Relaxed structures: Mg4Zn12S4Te11I

A second I atom was put on Te sites at different distances from the first, in I-doped MgZn3STe3. All runs used one cell of 32 atoms, in which the atoms and the lattice relaxed.

Mg4Zn12S4Te11I (Cm), spin-polarized, relaxed in r2SCAN:
{"group": "Cm", "cell": {"a": 14.74, "b": 17.053, "c": 8.558, "beta": 124.87}, "sites": [["I", "2a", 0.372, 0.5, 0.1168], ["Mg", "4b", 0.012, 0.3753, 0.2879], ["Mg", "4b", 0.0165, 0.1281, 0.2952], ["S", "4b", 0.1264, 0.3688, 0.6384], ["S", "4b", 0.1319, 0.124, 0.6428], ["Te", "2a", 0.3702, 0, 0.1138], ["Te", "2a", 0.3758, 0, 0.6248], ["Te", "2a", 0.3812, 0.5, 0.6314], ["Te", "4b", 0.1263, 0.1246, 0.1214], ["Te", "4b", 0.1263, 0.3744, 0.1184], ["Te", "4b", 0.3708, 0.2507, 0.1168], ["Te", "4b", 0.3741, 0.2507, 0.6263], ["Zn", "2a", 0.1908, 0.5, 0.6185], ["Zn", "2a", 0.2372, 0, 0.7381], ["Zn", "2a", 0.2445, 0.5, 0.2631], ["Zn", "2a", 0.2527, 0, 0.2509], ["Zn", "4b", 0.0059, 0.3737, 0.7395], ["Zn", "4b", 0.01, 0.1264, 0.7433], ["Zn", "4b", 0.2352, 0.2487, 0.7384], ["Zn", "4b", 0.2524, 0.2495, 0.2529]]}

Mg4Zn12S4Te11I (Cm), spin-polarized, relaxed in PBEsol:
{"group": "Cm", "cell": {"a": 14.594, "b": 16.945, "c": 8.505, "beta": 124.86}, "sites": [["I", "2a", 0.3689, 0.5, 0.1084], ["Mg", "4b", 0.0134, 0.3754, 0.2917], ["Mg", "4b", 0.0163, 0.1279, 0.2966], ["S", "4b", 0.1291, 0.3687, 0.643], ["S", "4b", 0.1326, 0.1235, 0.6456], ["Te", "2a", 0.3708, 0, 0.1128], ["Te", "2a", 0.3754, 0, 0.6235], ["Te", "2a", 0.3795, 0.5, 0.6283], ["Te", "4b", 0.1253, 0.1242, 0.1196], ["Te", "4b", 0.1258, 0.3742, 0.117], ["Te", "4b", 0.3707, 0.2503, 0.1155], ["Te", "4b", 0.3737, 0.2503, 0.625], ["Zn", "2a", 0.1953, 0.5, 0.6341], ["Zn", "2a", 0.2368, 0, 0.7371], ["Zn", "2a", 0.2448, 0.5, 0.2585], ["Zn", "2a", 0.2528, 0, 0.2497], ["Zn", "4b", 0.0056, 0.3739, 0.7386], ["Zn", "4b", 0.0087, 0.1265, 0.7422], ["Zn", "4b", 0.2348, 0.2476, 0.7375], ["Zn", "4b", 0.2518, 0.2491, 0.2515]]}

Mg2Zn6S2Te5I (P1), close pair, relaxed in r2SCAN:
32
Lattice="5.0062 0.0308 6.9687 -2.4503 8.5812 6.9693 -2.4955 -8.559 6.9258" pbc="T T T"
S 1.174 -2.089 4.327
S 1.204 2.072 4.342
Zn 0.216 -0.013 5.131
Te 0.009 -4.345 7.72
Te -0.018 4.319 7.73
Te 3.764 -2.126 7.869
Te 0.022 0.018 7.895
Te 3.795 2.149 7.862
Zn 2.449 -4.241 8.733
Zn 2.527 0.011 8.759
Zn 2.334 4.081 8.773
Zn -1.25 -6.421 8.884
Zn -0.934 -2.241 8.915
Zn -1.216 2.231 8.885
Zn -1.233 6.426 8.908
S -1.373 -2.481 11.134
S -1.319 2.514 11.183
Te 2.477 -4.083 11.333
Te 2.741 0.055 11.338
Te 2.554 4.246 11.322
Zn -2.355 -4.43 11.91
Mg 1.025 -6.29 12.038
Mg 0.827 -1.836 12.022
Zn -2.387 4.433 11.952
Mg 0.944 2.043 12.064
Mg 1.031 6.387 12.094
Zn -1.039 0.124 12.382
Te -2.59 0.014 14.811
I 1.249 -2.103 14.884
Te 1.312 2.212 14.854
Zn -0.14 0.209 15.54
I 0.127 0.043 18.27

Mg2Zn6S2Te5I (P1), close pair, relaxed in PBEsol:
32
Lattice="4.9804 0.0292 6.9024 -2.4282 8.508 6.8946 -2.4744 -8.4896 6.8556" pbc="T T T"
S 1.157 -2.072 4.285
S 1.19 2.051 4.297
Zn 0.229 -0.012 5.092
Te 0.013 -4.31 7.649
Te -0.009 4.279 7.655
Te 3.75 -2.107 7.798
Te 0.032 0.017 7.82
Te 3.786 2.118 7.785
Zn 2.441 -4.211 8.643
Zn 2.515 0.008 8.692
Zn 2.349 4.067 8.669
Zn -1.234 -6.374 8.791
Zn -0.95 -2.219 8.825
Zn -1.201 2.205 8.79
Zn -1.218 6.367 8.814
S -1.397 -2.427 11.04
S -1.342 2.464 11.077
Te 2.477 -4.046 11.227
Te 2.559 4.21 11.21
Te 2.735 0.056 11.255
Zn -2.324 -4.399 11.798
Zn -2.359 4.401 11.837
Mg 1.035 -6.256 11.901
Mg 0.829 -1.837 11.883
Mg 0.933 2.041 11.921
Mg 1.038 6.347 11.958
Zn -1.035 0.113 12.244
Te -2.558 0.003 14.642
I 1.268 -2.093 14.736
Te 1.322 2.19 14.692
Zn -0.118 0.192 15.385
I 0.196 0.035 18.084

Mg2Zn6S2Te5I (Cm), middle pair, relaxed in r2SCAN:
{"group": "Cm", "cell": {"a": 14.907, "b": 17.173, "c": 8.574, "beta": 124.9}, "sites": [["I", "2a", 0.1019, 0.5, 0.8223], ["I", "2a", 0.1298, 0, 0.3671], ["Mg", "4b", 0.4789, 0.1157, 0.2605], ["Mg", "4b", 0.4913, 0.3707, 0.2655], ["S", "4b", 0.3669, 0.1486, 0.3791], ["S", "4b", 0.3808, 0.3765, 0.395], ["Te", "2a", 0.1178, 0, 0.8699], ["Te", "2a", 0.1365, 0.5, 0.3593], ["Te", "4b", 0.1237, 0.2575, 0.3753], ["Te", "4b", 0.1273, 0.2518, 0.8871], ["Te", "4b", 0.3682, 0.1257, 0.8615], ["Te", "4b", 0.3714, 0.3749, 0.871], ["Zn", "2a", 0.2489, 0, 0.7616], ["Zn", "2a", 0.2499, 0.5, 0.7267], ["Zn", "2a", 0.3081, 0.5, 0.3599], ["Zn", "2a", 0.3361, 0, 0.2149], ["Zn", "4b", 0.2436, 0.2506, 0.7446], ["Zn", "4b", 0.262, 0.2605, 0.2768], ["Zn", "4b", 0.474, 0.1425, 0.7021], ["Zn", "4b", 0.4975, 0.373, 0.7406]]}

Mg2Zn6S2Te5I (Cm), middle pair, relaxed in PBEsol:
{"group": "Cm", "cell": {"a": 14.808, "b": 17.028, "c": 8.507, "beta": 125.05}, "sites": [["I", "2a", 0.3665, 0.5, 0.0993], ["I", "2a", 0.398, 0, 0.6192], ["Mg", "4b", 0.0076, 0.1284, 0.2826], ["Mg", "4b", 0.0212, 0.3833, 0.3047], ["S", "4b", 0.1193, 0.1241, 0.6347], ["S", "4b", 0.1364, 0.3538, 0.6497], ["Te", "2a", 0.3655, 0, 0.0858], ["Te", "2a", 0.3821, 0.5, 0.6351], ["Te", "4b", 0.1289, 0.1248, 0.1282], ["Te", "4b", 0.131, 0.3748, 0.1244], ["Te", "4b", 0.3726, 0.2478, 0.6321], ["Te", "4b", 0.3756, 0.2425, 0.1264], ["Zn", "2a", 0.1647, 0.5, 0.5437], ["Zn", "2a", 0.1915, 0, 0.7444], ["Zn", "2a", 0.2519, 0, 0.2277], ["Zn", "2a", 0.2523, 0.5, 0.2639], ["Zn", "4b", 0.0028, 0.1274, 0.7466], ["Zn", "4b", 0.0252, 0.3593, 0.7528], ["Zn", "4b", 0.2375, 0.2392, 0.7513], ["Zn", "4b", 0.2557, 0.2498, 0.257]]}

Mg2Zn6S2Te5I (Cm), far pair, relaxed in r2SCAN:
{"group": "Cm", "cell": {"a": 14.682, "b": 17.088, "c": 8.575, "beta": 124.52}, "sites": [["I", "2a", 0.3533, 0, 0.0829], ["I", "2a", 0.3743, 0.5, 0.1143], ["Mg", "4b", 0.0106, 0.1322, 0.2862], ["Mg", "4b", 0.0287, 0.3858, 0.3191], ["S", "4b", 0.1289, 0.1213, 0.6332], ["S", "4b", 0.1325, 0.3546, 0.6573], ["Te", "2a", 0.3799, 0.5, 0.6306], ["Te", "2a", 0.3826, 0, 0.6245], ["Te", "4b", 0.1247, 0.1264, 0.1173], ["Te", "4b", 0.1283, 0.375, 0.1218], ["Te", "4b", 0.3729, 0.2516, 0.6295], ["Te", "4b", 0.3779, 0.2389, 0.1295], ["Zn", "2a", 0.1641, 0.5, 0.5577], ["Zn", "2a", 0.2226, 0, 0.6906], ["Zn", "2a", 0.2408, 0, 0.2575], ["Zn", "2a", 0.2496, 0.5, 0.2632], ["Zn", "4b", 0.0068, 0.124, 0.738], ["Zn", "4b", 0.0108, 0.3672, 0.7459], ["Zn", "4b", 0.2392, 0.242, 0.7535], ["Zn", "4b", 0.255, 0.2503, 0.2578]]}

Mg2Zn6S2Te5I (Cm), far pair, relaxed in PBEsol:
{"group": "Cm", "cell": {"a": 14.527, "b": 16.947, "c": 8.509, "beta": 124.34}, "sites": [["I", "2a", 0.353, 0, 0.0799], ["I", "2a", 0.3716, 0.5, 0.1074], ["Mg", "4b", 0.0097, 0.1319, 0.2869], ["Mg", "4b", 0.0287, 0.3866, 0.3218], ["S", "4b", 0.1294, 0.1215, 0.6351], ["S", "4b", 0.1361, 0.3564, 0.6624], ["Te", "2a", 0.3787, 0.5, 0.6296], ["Te", "2a", 0.383, 0, 0.623], ["Te", "4b", 0.124, 0.1264, 0.1159], ["Te", "4b", 0.1272, 0.3753, 0.121], ["Te", "4b", 0.3728, 0.2513, 0.6287], ["Te", "4b", 0.3777, 0.238, 0.1289], ["Zn", "2a", 0.166, 0.5, 0.5644], ["Zn", "2a", 0.2229, 0, 0.6899], ["Zn", "2a", 0.2416, 0, 0.2553], ["Zn", "2a", 0.2504, 0.5, 0.2616], ["Zn", "4b", 0.0065, 0.1242, 0.7379], ["Zn", "4b", 0.0108, 0.3679, 0.7455], ["Zn", "4b", 0.2394, 0.2414, 0.7535], ["Zn", "4b", 0.254, 0.2505, 0.257]]}
